Relaxed structures: In2SeS

Hydrostatic pressure was applied to In2SeS. The atoms and the lattice relaxed at each pressure.

In2SeS (P-6m2), at 0.5 GPa, relaxed in PBE+D3(BJ) (Quantum ESPRESSO):
{"group": "P-6m2", "cell": {"a": 3.952, "c": 16.163}, "sites": [["In", "2g", 0, 0, 0.4139], ["In", "2h", "1/3", "2/3", 0.0865], ["S", "2i", "2/3", "1/3", 0.157], ["Se", "2h", "1/3", "2/3", 0.3319]]}

In2SeS (P-6m2), at 1 GPa, relaxed in PBE+D3(BJ) (Quantum ESPRESSO):
{"group": "P-6m2", "cell": {"a": 3.938, "c": 16.035}, "sites": [["In", "2g", 0, 0, 0.4135], ["In", "2h", "1/3", "2/3", 0.0869], ["S", "2i", "2/3", "1/3", 0.1582], ["Se", "2h", "1/3", "2/3", 0.3307]]}

In2SeS (P-6m2), at 1.5 GPa, relaxed in PBE+D3(BJ) (Quantum ESPRESSO):
{"group": "P-6m2", "cell": {"a": 3.925, "c": 15.93}, "sites": [["In", "2g", 0, 0, 0.4131], ["In", "2h", "1/3", "2/3", 0.0872], ["S", "2i", "2/3", "1/3", 0.1592], ["Se", "2h", "1/3", "2/3", 0.3296]]}
